RbScC4 (C2/m)

This crystal was modelled from KScC4 (C2/m; itself made from CaC2 by substitution) by replacing K by Rb.

The DFT code relaxed the cell in PBE, with the DFT code's soft PAW datasets, plane waves to 420 eV, Gaussian smearing of 0.02 eV. That geometry also served for the hybrid HSE03. A copy was also relaxed with the machine-learned potential PET-MAD-S 1.6.

The HSE03 k-mesh misses a band edge, which was reached by a step of 0.12 eV along the PBE bands. The formation energy's elemental references include diamond-cubic C.

The crystal is monoclinic (C2/m). Its primitive cell in POSCAR format:
RbScC4
1.0
4.0083 -1.8272 0.1837
4.0083 1.8272 0.1837
-3.4193 0 6.9858
C Rb Sc
4 1 1
Direct
0.2939 0.2939 0.6461
0.1609 0.1609 0.6941
0.8391 0.8391 0.3059
0.7061 0.7061 0.3539
0 0 0
0.5 0.5 0.5

Band gap (eV): PBE gives 1.89, HSE03 gives 2.74
Formation energy (eV/atom): PBE gives 0.216, PET-MAD-S 1.6 gives 0.107
Volume per atom (Å³): PBE gives 17.44, PET-MAD-S 1.6 gives 17.62
Mean static permittivity: PBE gives 11.5
Bulk modulus (GPa): PBE gives 44
Harmonic-mean electron mass (m_e): PBE gives 0.871

In PBE the gap is indirect; the valence edge is mainly C p; the conduction edge is mainly Sc d and C p.

At 0 K, PBE finds no imaginary vibration at the zone centre, though PET-MAD-S 1.6 finds almost no stiffness against one strain. In PBE it is unstable against its elements.

Computing times, on virtual CPUs of a shared Intel Xeon (Granite Rapids) server
Method | k-points | One run
PBE | 8×8×4 | 56 s on 1 CPU
r2SCAN | 8×8×4 | 50 s on 1 CPU
HSE03 | 5×5×2 | 2.7 min on 2 CPUs
PET-MAD-S 1.6 | n/a | under 1 s on 1 CPU
One run is the wall time to compute the 6-atom cell from scratch, at fixed geometry with those k-points, plus any analysis of its bands, orbitals and charges, which differs between methods.